Relaxed structures: AlSb

In AlSb, one Al atom in 27 was replaced by Li, Cu or Pt. All runs used one cell of 54 atoms, in which the atoms and the lattice relaxed.

Li substituting for Al in AlSb (F-43m), 1 in 27, spin-polarized, relaxed in r2SCAN:
{"group": "F-43m", "cell": {"a": 18.535}, "sites": [["Al", "16e", 0.1666, 0.1666, 0.6666], ["Al", "16e", 0.1666, 0.1666, 0.3334], ["Al", "24f", 0, 0, 0.3329], ["Al", "48h", 0.0008, 0.166, 0.166], ["Li", "4a", 0, 0, 0], ["Sb", "4d", 0.25, 0.25, 0.75], ["Sb", "16e", 0.0832, 0.0832, 0.4168], ["Sb", "16e", 0.0838, 0.0838, 0.0838], ["Sb", "24g", 0.0834, 0.25, 0.25], ["Sb", "48h", 0.0834, 0.0834, 0.7503]]}

Li substituting for Al in AlSb (F-43m), 1 in 27, spin-polarized, relaxed in PBEsol:
{"group": "F-43m", "cell": {"a": 18.465}, "sites": [["Al", "16e", 0.1666, 0.1666, 0.6666], ["Al", "16e", 0.1666, 0.1666, 0.3334], ["Al", "24f", 0, 0, 0.3329], ["Al", "48h", 0.0012, 0.1658, 0.1658], ["Li", "4a", 0, 0, 0], ["Sb", "4d", 0.25, 0.25, 0.75], ["Sb", "16e", 0.0827, 0.0827, 0.0827], ["Sb", "16e", 0.0832, 0.0832, 0.4168], ["Sb", "24g", 0.0833, 0.25, 0.25], ["Sb", "48h", 0.0834, 0.0834, 0.7505]]}

Li substituting for Al in AlSb (F-43m), 1 in 27, spin-polarized, relaxed in r2SCAN+rVV10:
{"group": "F-43m", "cell": {"a": 18.474}, "sites": [["Al", "16e", 0.1666, 0.1666, 0.6666], ["Al", "16e", 0.1666, 0.1666, 0.3334], ["Al", "24f", 0, 0, 0.3329], ["Al", "48h", 0.0008, 0.166, 0.166], ["Li", "4a", 0, 0, 0], ["Sb", "4d", 0.25, 0.25, 0.75], ["Sb", "16e", 0.0832, 0.0832, 0.4168], ["Sb", "16e", 0.0835, 0.0835, 0.0835], ["Sb", "24g", 0.0833, 0.25, 0.25], ["Sb", "48h", 0.0834, 0.0834, 0.7503]]}

Cu substituting for Al in AlSb (F-43m), 1 in 27, spin-polarized, relaxed in r2SCAN:
{"group": "F-43m", "cell": {"a": 18.498}, "sites": [["Al", "16e", 0.1666, 0.1666, 0.6666], ["Al", "16e", 0.1667, 0.1667, 0.3333], ["Al", "24f", 0, 0, 0.3331], ["Al", "48h", 0.0008, 0.1655, 0.1655], ["Cu", "4a", 0, 0, 0], ["Sb", "4d", 0.25, 0.25, 0.75], ["Sb", "16e", 0.0801, 0.0801, 0.0801], ["Sb", "16e", 0.0833, 0.0833, 0.4167], ["Sb", "24g", 0.0833, 0.25, 0.25], ["Sb", "48h", 0.0833, 0.0833, 0.7504]]}

Cu substituting for Al in AlSb (F-43m), 1 in 27, spin-polarized, relaxed in PBEsol:
{"group": "F-43m", "cell": {"a": 18.432}, "sites": [["Al", "16e", 0.1666, 0.1666, 0.6666], ["Al", "16e", 0.1667, 0.1667, 0.3333], ["Al", "24f", 0, 0, 0.3331], ["Al", "48h", 0.0011, 0.1654, 0.1654], ["Cu", "4a", 0, 0, 0], ["Sb", "4d", 0.25, 0.25, 0.75], ["Sb", "16e", 0.0794, 0.0794, 0.0794], ["Sb", "16e", 0.0833, 0.0833, 0.4167], ["Sb", "24g", 0.0832, 0.25, 0.25], ["Sb", "48h", 0.0833, 0.0833, 0.7505]]}

Cu substituting for Al in AlSb (F-43m), 1 in 27, spin-polarized, relaxed in r2SCAN+rVV10:
{"group": "F-43m", "cell": {"a": 18.439}, "sites": [["Al", "16e", 0.1666, 0.1666, 0.6666], ["Al", "16e", 0.1667, 0.1667, 0.3333], ["Al", "24f", 0, 0, 0.3331], ["Al", "48h", 0.0008, 0.1655, 0.1655], ["Cu", "4a", 0, 0, 0], ["Sb", "4d", 0.25, 0.25, 0.75], ["Sb", "16e", 0.08, 0.08, 0.08], ["Sb", "16e", 0.0833, 0.0833, 0.4167], ["Sb", "24g", 0.0833, 0.25, 0.25], ["Sb", "48h", 0.0833, 0.0833, 0.7504]]}

Pt substituting for Al in AlSb (F-43m), 1 in 27, spin-polarized, relaxed in r2SCAN:
{"group": "F-43m", "cell": {"a": 18.514}, "sites": [["Al", "16e", 0.1666, 0.1666, 0.3334], ["Al", "16e", 0.1667, 0.1667, 0.6667], ["Al", "24f", 0, 0, 0.3333], ["Al", "48h", 0.0001, 0.1661, 0.8339], ["Pt", "4a", 0, 0, 0], ["Sb", "4d", 0.25, 0.25, 0.75], ["Sb", "16e", 0.0813, 0.0813, 0.0813], ["Sb", "16e", 0.0833, 0.0833, 0.4167], ["Sb", "24g", 0.0834, 0.25, 0.25], ["Sb", "48h", 0.0833, 0.0833, 0.7501]]}

Pt substituting for Al in AlSb (F-43m), 1 in 27, spin-polarized, relaxed in PBEsol (doubtful):
{"group": "F-43m", "cell": {"a": 18.451}, "sites": [["Al", "16e", 0.1666, 0.1666, 0.3334], ["Al", "16e", 0.1666, 0.1666, 0.6666], ["Al", "24f", 0, 0, 0.3333], ["Al", "48h", 0.0001, 0.166, 0.166], ["Pt", "4a", 0, 0, 0], ["Sb", "4d", 0.25, 0.25, 0.75], ["Sb", "16e", 0.0809, 0.0809, 0.0809], ["Sb", "16e", 0.0833, 0.0833, 0.4167], ["Sb", "24g", 0.0834, 0.25, 0.25], ["Sb", "48h", 0.0833, 0.0833, 0.7502]]}

Pt substituting for Al in AlSb (F-43m), 1 in 27, spin-polarized, relaxed in r2SCAN+rVV10:
{"group": "F-43m", "cell": {"a": 18.455}, "sites": [["Al", "16e", 0.1666, 0.1666, 0.3334], ["Al", "16e", 0.1666, 0.1666, 0.6666], ["Al", "24f", 0, 0, 0.3333], ["Al", "48h", 0.0001, 0.1661, 0.8339], ["Pt", "4a", 0, 0, 0], ["Sb", "4d", 0.25, 0.25, 0.75], ["Sb", "16e", 0.0813, 0.0813, 0.0813], ["Sb", "16e", 0.0833, 0.0833, 0.4167], ["Sb", "24g", 0.0834, 0.25, 0.25], ["Sb", "48h", 0.0833, 0.0833, 0.7501]]}
